Computed properties of Ge2ZrTiO6 (Pmm2)

This crystal was derived from Pb2ZrTiO6 (Pmm2; itself made from PbTiO3 by substitution) by replacing Pb by Ge.

Method
VASP relaxed the cell in PBEsol, with PBE PAW potentials (O, Ti_sv, Ge_d, Zr_sv), a 520 eV cutoff, Gaussian smearing of 0.02 eV. That geometry also served for the hybrid PBE0 (VASP). A copy was also relaxed with the machine-learned potential SevenNet-l3i5.

Computing times, on virtual CPUs of a shared server
Method | k-points | One run
PBEsol (VASP) | 7×4×6 | 4.4 min on 1 CPU
r2SCAN (VASP) | 7×4×6 | 5.5 min on 2 CPUs
PBE0 (VASP) | 4×2×4 | 5.8 min on 6 CPUs
SevenNet-l3i5 | n/a | under 1 s on 1 CPU
One run is the wall time to compute the 10-atom cell from scratch, at fixed geometry with those k-points, plus any analysis of its bands, orbitals and charges, which differs between methods.

A machine-learned potential finds that this structure, once disturbed, distorts and gains at least 104 meV per atom.

Properties
Property | Method and value
Band gap (eV) | PBEsol gives 1.48, PBE0 gives 3.16
Formation energy (eV/atom) | PBEsol gives −2.299, SevenNet-l3i5 gives −2.189
Volume per atom (Å³) | PBEsol gives 13.07, SevenNet-l3i5 gives 14.30
Harmonic-mean electron mass (m_e) | PBEsol gives 0.440

In PBEsol the gap is indirect; the valence edge is mainly O p and Ge s; the conduction edge is mainly Ge p.

Stability
At 0 K, SevenNet-l3i5 finds it unstable, with imaginary vibration at the zone centre (down to 148i cm⁻¹).

Structure
data_Ge2ZrTiO6
_symmetry_space_group_name_H-M 'Pmm2'
_symmetry_Int_Tables_number 25
_cell_length_a 3.862
_cell_length_b 7.657
_cell_length_c 4.42
_cell_angle_alpha 90
_cell_angle_beta 90
_cell_angle_gamma 90
loop_
_atom_site_label
_atom_site_fract_x
_atom_site_fract_y
_atom_site_fract_z
O1 0 0 0.4511
O2 0.5 0.2606 0.4516
O3 0.5 0 0.0252
O4 0 0.5 0.4556
O5 0.5 0.5 0.9731
Ti1 0.5 0.5 0.5862
Zr1 0.5 0 0.5961
Ge1 0 0.2579 0.195